IrAgTe4 (P21/c)

The starting structure is that of PdSe2 (Pbca), with Pd replaced by equal parts of Ir and Ag and Se replaced by Te in one ordered arrangement.

PBEsol: plane-wave DFT (GPAW), gave the structure
PET-MAD-S 1.6: machine-learned potential, relaxed for itself

Computing times, on virtual CPUs of a shared server
Method | k-points | One run
PBEsol (GPAW) | 5×5×5 | 1.7 min on 8 CPUs
PET-MAD-S 1.6 | n/a | under 1 s on 1 CPU
One run is the wall time to compute the 12-atom cell from scratch, at fixed geometry with those k-points, plus any analysis of its bands, orbitals and charges, which differs between methods.

The density of states is a broadened average over interpolated bands, and can be 20% or more from the value at the Fermi level itself.

Property | Method and value
Formation energy (eV/atom) | PBEsol gives −0.175, PET-MAD-S 1.6 gives −0.181
Volume per atom (Å³) | PBEsol gives 24.39, PET-MAD-S 1.6 gives 25.89
Bulk modulus (GPa) | PET-MAD-S 1.6 gives 62
Density of states within 0.4 eV of E_F (states/eV per atom) | PBEsol gives 0.31

It has no band gap in PBEsol, and the states at the Fermi level are mainly Te p and Ir d.

At 0 K, PET-MAD-S 1.6 finds no imaginary vibration at the zone centre.

The crystal is monoclinic, P21/c (No. 14), with a = 6.739 Å, b = 6.590 Å, c = 6.593 Å, β = 92.0°. Its sites are Ag 2d (1/2, 0, 1/2); Te 4e (0.112, 0.638, 0.141), 4e (0.362, 0.115, 0.115); Ir 2a (0, 0, 0).